Crystal record: Ge3Ga2Se3Te3 (R3m)

This crystal was built from Ge3Bi2Se3Te3 (R3m; itself made from Ge3Sb2Te6 by substitution) by replacing Bi by Ga.

Structure relaxed by r2SCAN+rVV10 in the program VASP. Relaxed separately: rev-vdW-DF2 (VASP).

Computing times, on virtual CPUs of a shared Intel Xeon server
Method | k-points | One run
r2SCAN+rVV10 (VASP) | 9×9×9 | 6.7 min on 16 CPUs
rev-vdW-DF2 (VASP) | 9×9×9 | 3.7 min on 16 CPUs
TM (VASP) | 9×9×9 | 9.2 min on 8 CPUs
HSE06 (VASP) | 8×8×8 | 4.1 h on 16 CPUs
One run is the wall time to compute the 11-atom cell from scratch, at fixed geometry with those k-points, plus any analysis of its bands, orbitals and charges, which differs between methods. HSE06 (VASP) takes its exact exchange from every second k-point along each axis.

The density of states is a broadened average over interpolated bands, and can be 20% or more from the value at the Fermi level itself.

data_Ge3Ga2Se3Te3
_symmetry_space_group_name_H-M 'R3m'
_symmetry_Int_Tables_number 160
_cell_length_a 3.906
_cell_length_b 3.906
_cell_length_c 62.109
_cell_angle_alpha 90
_cell_angle_beta 90
_cell_angle_gamma 120
loop_
_atom_site_label
_atom_site_fract_x
_atom_site_fract_y
_atom_site_fract_z
Ge1 0 0 0.4681
Ge2 0 0 0.7355
Ge3 0 0 0.6327
Se1 0 0 0.551
Se2 0 0 0.2644
Se3 0 0 0.8375
Te1 0 0 0.1098
Te2 0 0 0.9905
Te3 0 0 0.3777
Ga1 0 0 0.9108
Ga2 0 0 0.191

Property | Method and value
Formation energy (eV/atom) | r2SCAN+rVV10 gives −0.244, rev-vdW-DF2 gives −0.243
Volume per atom (Å³) | r2SCAN+rVV10 gives 24.86, rev-vdW-DF2 gives 24.94
Density of states within 0.4 eV of E_F (states/eV per atom) | r2SCAN+rVV10 gives 0.20, rev-vdW-DF2 gives 0.25

It has no band gap in r2SCAN+rVV10. It has none in HSE06 either.